Relaxed structures: Tl3ClBr2

In Tl3ClBr2, one Cl atom in 5 was replaced by S or I. All runs used one cell of 30 atoms, in which the atoms and the lattice relaxed.

Tl3ClBr2 (C2/m), relaxed in r2SCAN (our DFT code):
{"group": "C2/m", "cell": {"a": 8.092, "b": 13.988, "c": 4.669, "beta": 125.22}, "sites": [["Br", "4h", 0, 0.1695, 0.5], ["Cl", "2d", 0, 0.5, 0.5], ["Tl", "2a", 0, 0, 0], ["Tl", "4g", 0, 0.3415, 0]]}

Tl3ClBr2 (C2/m), relaxed in PBEsol (our DFT code):
{"group": "C2/m", "cell": {"a": 7.949, "b": 13.75, "c": 4.584, "beta": 125.2}, "sites": [["Br", "4h", 0, 0.1695, 0.5], ["Cl", "2d", 0, 0.5, 0.5], ["Tl", "2a", 0, 0, 0], ["Tl", "4g", 0, 0.3411, 0]]}

Tl3ClBr2 (started in C2/m), relaxed in HISS (our DFT code):
{"group": "Immm", "cell": {"a": 4.678, "b": 6.632, "c": 14.039}, "sites": [["Br", "4j", 0, 0.5, 0.3311], ["Cl", "2d", 0, 0.5, 0], ["Tl", "2a", 0, 0, 0], ["Tl", "4i", 0, 0, 0.3406]]}

Tl3ClBr2 (started in C2/m), relaxed in HSE06 (our DFT code):
{"group": "Immm", "cell": {"a": 4.717, "b": 6.69, "c": 14.163}, "sites": [["Br", "4j", 0, 0.5, 0.3314], ["Cl", "2d", 0, 0.5, 0], ["Tl", "2a", 0, 0, 0], ["Tl", "4i", 0, 0, 0.3405]]}

Tl3ClBr2 (C2/m), relaxed in WC (SIESTA):
{"group": "C2/m", "cell": {"a": 7.97, "b": 13.792, "c": 4.596, "beta": 125.18}, "sites": [["Br", "4h", 0, 0.1697, 0.5], ["Cl", "2d", 0, 0.5, 0.5], ["Tl", "2a", 0, 0, 0], ["Tl", "4g", 0, 0.3412, 0]]}

S substituting for Cl in Tl3ClBr2 (C2/m), 1 in 5, relaxed in r2SCAN (our DFT code):
{"group": "C2/m", "cell": {"a": 15.302, "b": 13.907, "c": 11.333, "beta": 119.14}, "sites": [["Br", "4h", 0, 0.1689, 0.5], ["Br", "8j", 0.0999, 0.3308, 0.8967], ["Br", "8j", 0.2004, 0.1707, 0.2989], ["Cl", "4i", 0.0933, 0, 0.8936], ["Cl", "4i", 0.1966, 0.5, 0.2993], ["S", "2d", 0, 0.5, 0.5], ["Tl", "2b", 0, 0.5, 0], ["Tl", "4g", 0, 0.1591, 0], ["Tl", "4i", 0.1005, 0, 0.3984], ["Tl", "4i", 0.1849, 0.5, 0.7731], ["Tl", "8j", 0.096, 0.3477, 0.4073], ["Tl", "8j", 0.2015, 0.156, 0.8022]]}

S substituting for Cl in Tl3ClBr2 (C2/m), 1 in 5, relaxed in PBEsol (our DFT code):
{"group": "C2/m", "cell": {"a": 15.025, "b": 13.654, "c": 11.127, "beta": 119.14}, "sites": [["Br", "4h", 0, 0.169, 0.5], ["Br", "8j", 0.0998, 0.3305, 0.8974], ["Br", "8j", 0.2003, 0.1705, 0.2989], ["Cl", "4i", 0.0939, 0, 0.8937], ["Cl", "4i", 0.1972, 0.5, 0.299], ["S", "2d", 0, 0.5, 0.5], ["Tl", "2b", 0, 0.5, 0], ["Tl", "4g", 0, 0.1593, 0], ["Tl", "4i", 0.1003, 0, 0.3982], ["Tl", "4i", 0.1852, 0.5, 0.774], ["Tl", "8j", 0.096, 0.3475, 0.4074], ["Tl", "8j", 0.2015, 0.1568, 0.802]]}

S substituting for Cl in Tl3ClBr2 (C2/m), 1 in 5, relaxed in HSE06 (our DFT code) (doubtful: this method may have relaxed the cell to another structure than the given one):
{"group": "C2/m", "cell": {"a": 15.548, "b": 14.029, "c": 11.513, "beta": 118.59}, "sites": [["Br", "4h", 0, 0.1686, 0.5], ["Br", "8j", 0.1032, 0.3363, 0.895], ["Br", "8j", 0.2067, 0.1622, 0.2929], ["Cl", "4i", 0.0816, 0, 0.8835], ["Cl", "4i", 0.195, 0.5, 0.2944], ["S", "2d", 0, 0.5, 0.5], ["Tl", "2b", 0, 0.5, 0], ["Tl", "4g", 0, 0.159, 0], ["Tl", "4i", 0.1034, 0, 0.4019], ["Tl", "4i", 0.1645, 0.5, 0.7475], ["Tl", "8j", 0.0997, 0.3408, 0.4016], ["Tl", "8j", 0.1985, 0.1563, 0.8027]]}

S substituting for Cl in Tl3ClBr2 (C2/m), 1 in 5, relaxed in WC (SIESTA):
{"group": "C2/m", "cell": {"a": 15.071, "b": 13.707, "c": 11.167, "beta": 119.19}, "sites": [["Br", "4h", 0, 0.1686, 0.5], ["Br", "8j", 0.0999, 0.3306, 0.8974], ["Br", "8j", 0.1997, 0.1715, 0.2992], ["Cl", "4i", 0.0956, 0, 0.8962], ["Cl", "4i", 0.1978, 0.5, 0.2999], ["S", "2d", 0, 0.5, 0.5], ["Tl", "2b", 0, 0.5, 0], ["Tl", "4g", 0, 0.1596, 0], ["Tl", "4i", 0.1004, 0, 0.3981], ["Tl", "4i", 0.1879, 0.5, 0.7773], ["Tl", "8j", 0.0961, 0.3472, 0.407], ["Tl", "8j", 0.2013, 0.1567, 0.8018]]}

I substituting for Cl in Tl3ClBr2 (C2/m), 1 in 5, relaxed in r2SCAN (our DFT code):
{"group": "C2/m", "cell": {"a": 15.57, "b": 14.105, "c": 11.459, "beta": 119.37}, "sites": [["Br", "4h", 0, 0.1715, 0.5], ["Br", "8j", 0.0974, 0.3261, 0.9025], ["Br", "8j", 0.2046, 0.1603, 0.2958], ["Cl", "4i", 0.0923, 0, 0.8819], ["Cl", "4i", 0.1977, 0.5, 0.2947], ["I", "2d", 0, 0.5, 0.5], ["Tl", "2b", 0, 0.5, 0], ["Tl", "4g", 0, 0.1546, 0], ["Tl", "4i", 0.1035, 0, 0.4064], ["Tl", "4i", 0.2071, 0.5, 0.8239], ["Tl", "8j", 0.1062, 0.332, 0.3919], ["Tl", "8j", 0.1988, 0.161, 0.798]]}

I substituting for Cl in Tl3ClBr2 (C2/m), 1 in 5, relaxed in PBEsol (our DFT code):
{"group": "C2/m", "cell": {"a": 15.293, "b": 13.839, "c": 11.274, "beta": 119.43}, "sites": [["Br", "4h", 0, 0.1711, 0.5], ["Br", "8j", 0.0979, 0.3269, 0.9022], ["Br", "8j", 0.2047, 0.1613, 0.2963], ["Cl", "4i", 0.0924, 0, 0.884], ["Cl", "4i", 0.1979, 0.5, 0.2956], ["I", "2d", 0, 0.5, 0.5], ["Tl", "2b", 0, 0.5, 0], ["Tl", "4g", 0, 0.1558, 0], ["Tl", "4i", 0.1037, 0, 0.406], ["Tl", "4i", 0.2068, 0.5, 0.8223], ["Tl", "8j", 0.1057, 0.3319, 0.3926], ["Tl", "8j", 0.1988, 0.1608, 0.7984]]}

I substituting for Cl in Tl3ClBr2 (C2/m), 1 in 5, relaxed in HISS (our DFT code):
{"group": "C2/m", "cell": {"a": 15.614, "b": 14.129, "c": 11.517, "beta": 119.46}, "sites": [["Br", "4h", 0, 0.1702, 0.5], ["Br", "8j", 0.0981, 0.3279, 0.9021], ["Br", "8j", 0.2039, 0.162, 0.2966], ["Cl", "4i", 0.093, 0, 0.8854], ["Cl", "4i", 0.1986, 0.5, 0.2958], ["I", "2d", 0, 0.5, 0.5], ["Tl", "2b", 0, 0.5, 0], ["Tl", "4g", 0, 0.1574, 0], ["Tl", "4i", 0.1024, 0, 0.4038], ["Tl", "4i", 0.2072, 0.5, 0.8197], ["Tl", "8j", 0.1053, 0.3324, 0.3925], ["Tl", "8j", 0.1983, 0.1612, 0.7982]]}

I substituting for Cl in Tl3ClBr2 (C2/m), 1 in 5, relaxed in HSE06 (our DFT code):
{"group": "C2/m", "cell": {"a": 15.756, "b": 14.25, "c": 11.629, "beta": 119.49}, "sites": [["Br", "4h", 0, 0.1691, 0.5], ["Br", "8j", 0.0986, 0.3288, 0.9022], ["Br", "8j", 0.2034, 0.163, 0.2969], ["Cl", "4i", 0.0935, 0, 0.8874], ["Cl", "4i", 0.1992, 0.5, 0.2963], ["I", "2d", 0, 0.5, 0.5], ["Tl", "2b", 0, 0.5, 0], ["Tl", "4g", 0, 0.1585, 0], ["Tl", "4i", 0.1019, 0, 0.4028], ["Tl", "4i", 0.2076, 0.5, 0.8184], ["Tl", "8j", 0.1049, 0.3327, 0.3924], ["Tl", "8j", 0.198, 0.161, 0.7982]]}

I substituting for Cl in Tl3ClBr2 (C2/m), 1 in 5, relaxed in WC (SIESTA):
{"group": "C2/m", "cell": {"a": 15.335, "b": 13.876, "c": 11.305, "beta": 119.42}, "sites": [["Br", "4h", 0, 0.1714, 0.5], ["Br", "8j", 0.0979, 0.3266, 0.9024], ["Br", "8j", 0.2049, 0.1611, 0.2963], ["Cl", "4i", 0.0928, 0, 0.8842], ["Cl", "4i", 0.1977, 0.5, 0.2954], ["I", "2d", 0, 0.5, 0.5], ["Tl", "2b", 0, 0.5, 0], ["Tl", "4g", 0, 0.1552, 0], ["Tl", "4i", 0.1036, 0, 0.4061], ["Tl", "4i", 0.2065, 0.5, 0.8231], ["Tl", "8j", 0.1059, 0.3317, 0.3923], ["Tl", "8j", 0.199, 0.161, 0.7983]]}
